Relaxed structures: Y2Ge3

In Y2Ge3, a fraction x of the Ge atoms was replaced by Si. Every composition used one cell of 10 atoms with 6 of these sites, and the atoms and the lattice relaxed.

Y2Ge3 (C2/m), relaxed in r2SCAN (VASP):
{"group": "C2/m", "cell": {"a": 7.576, "b": 8.365, "c": 4.062, "beta": 122.33}, "sites": [["Ge", "2c", 0, 0, 0.5], ["Ge", "4i", 0.1981, 0.5, 0.6981], ["Y", "4g", 0, 0.2733, 0]]}

Y2Ge3 (C2/m), relaxed in PBEsol (Quantum ESPRESSO):
{"group": "C2/m", "cell": {"a": 7.46, "b": 8.315, "c": 4.021, "beta": 122.55}, "sites": [["Ge", "2c", 0, 0, 0.5], ["Ge", "4i", 0.2005, 0.5, 0.7007], ["Y", "4g", 0, 0.275, 0]]}

Y2SiGe2 (C2/m), relaxed in r2SCAN (VASP):
{"group": "C2/m", "cell": {"a": 7.398, "b": 8.45, "c": 3.968, "beta": 122.36}, "sites": [["Ge", "4i", 0.2071, 0.5, 0.707], ["Si", "2c", 0, 0, 0.5], ["Y", "4g", 0, 0.275, 0]]}

Y2SiGe2 (C2/m), relaxed in PBEsol (Quantum ESPRESSO):
{"group": "C2/m", "cell": {"a": 7.295, "b": 8.4, "c": 3.918, "beta": 122.44}, "sites": [["Ge", "4i", 0.2087, 0.5, 0.7082], ["Si", "2c", 0, 0, 0.5], ["Y", "4g", 0, 0.2763, 0]]}

Y4Si3Ge3 (Cm), relaxed in PBEsol (Quantum ESPRESSO):
{"group": "Cm", "cell": {"a": 7.3, "b": 8.328, "c": 7.293, "beta": 113.85}, "sites": [["Ge", "2a", 0.1526, 0.5, 0.3481], ["Ge", "2a", 0.2424, 0, 0.2525], ["Ge", "2a", 0.246, 0.5, 0.7588], ["Si", "2a", 0.1527, 0, 0.8466], ["Si", "2a", 0.3474, 0, 0.651], ["Si", "2a", 0.3526, 0.5, 0.1492], ["Y", "4b", 0.0013, 0.2765, 0.9971], ["Y", "4b", 0.0019, 0.2241, 0.4998]]}

Y4Si5Ge (C2/m), relaxed in PBEsol (Quantum ESPRESSO):
{"group": "C2/m", "cell": {"a": 7.136, "b": 8.395, "c": 7.134, "beta": 113.58}, "sites": [["Ge", "2d", 0, 0.5, 0.5], ["Si", "2a", 0, 0, 0], ["Si", "4i", 0.0958, 0, 0.3948], ["Si", "4i", 0.1051, 0.5, 0.9036], ["Y", "8j", 0.2481, 0.2777, 0.2491]]}

Y2Si3 (C2/m), relaxed in r2SCAN (VASP):
{"group": "C2/m", "cell": {"a": 7.145, "b": 8.496, "c": 3.908, "beta": 123.16}, "sites": [["Si", "2c", 0, 0, 0.5], ["Si", "4i", 0.2035, 0.5, 0.704], ["Y", "4g", 0, 0.2773, 0]]}

Y2Si3 (C2/m), relaxed in PBEsol (Quantum ESPRESSO):
{"group": "C2/m", "cell": {"a": 7.04, "b": 8.436, "c": 3.859, "beta": 123.13}, "sites": [["Si", "2c", 0, 0, 0.5], ["Si", "4i", 0.2057, 0.5, 0.7061], ["Y", "4g", 0, 0.2786, 0]]}
